Computed properties of Li3AgBr2 (I4/mmm)

This crystal was built from Cs3AgBr2 (I4/mmm) by replacing Cs by Li.

Method
HSE06: hybrid DFT (VASP), gave the structure
r2SCAN: meta-GGA DFT (VASP), relaxed for itself
PBEsol+SOC: plane-wave DFT (GPAW), at the HSE06 geometry
MS0: meta-GGA DFT (VASP), relaxed for itself

Computing times, on virtual CPUs of a shared Intel Xeon server
Method | k-points | One run
HSE06 (VASP) | 4×4×4 | not given
r2SCAN (VASP) | 7×7×7 | not given
PBEsol+SOC (GPAW) | 7×7×7 | 5.7 min on 2 CPUs
MS0 (VASP) | 7×7×7 | not given
r2SCANh (VASP) | 4×4×4 | not given
One run is the wall time to compute the 6-atom cell from scratch, at fixed geometry with those k-points, plus any analysis of its bands, orbitals and charges, which differs between methods. Semilocal runs correct the energies, forces and stresses of HSE06 (VASP) for a coarse k-mesh, and a single run's time leaves them out.

A machine-learned potential finds that this structure, once disturbed, distorts and gains at least 39 meV per atom. The formation energy's elemental references include the Br2 molecule. MS0 is the first meta-GGA “made simple”. MS0 typically makes a semiconductor's gap 0.6 eV too narrow. The HSE06 k-mesh is coarse, which can put its gap about 0.05 eV off.

Properties
Property | HSE06 | r2SCAN | PBEsol+SOC | MS0
Band gap (eV) | 0.42 | 0.38 | 0.31 | 0.23
Formation energy (eV/atom) | −1.026 | −1.110 | n/a | −1.012
Volume per atom (Å³) | 20.98 | 20.50 | n/a | 20.59
Harmonic-mean electron mass (m_e) | n/a | 0.089 | n/a | n/a
Harmonic-mean hole mass (m_e) | n/a | 0.07 | n/a | n/a

In HSE06 the valence edge is mainly Ag s. The hybrid r2SCANh in the program VASP disagrees on the band gap, giving 0.80 eV. The machine-learned potential MACE-MPA-0 has no result, as it relaxes the crystal to another structure.

Stability
At 0 K, PBEsol in the program VASP finds no imaginary vibration at the zone centre.

Structure
{"space_group": "I4/mmm (No. 139)", "abc_angstrom": [3.841, 3.841, 17.061], "angles": [90, 90, 90], "sites": [["Br", "4e", 0, 0, 0.168], ["Ag", "2b", 0, 0, 0.5], ["Li", "2a", 0, 0, 0], ["Li", "4e", 0, 0, 0.3251]]}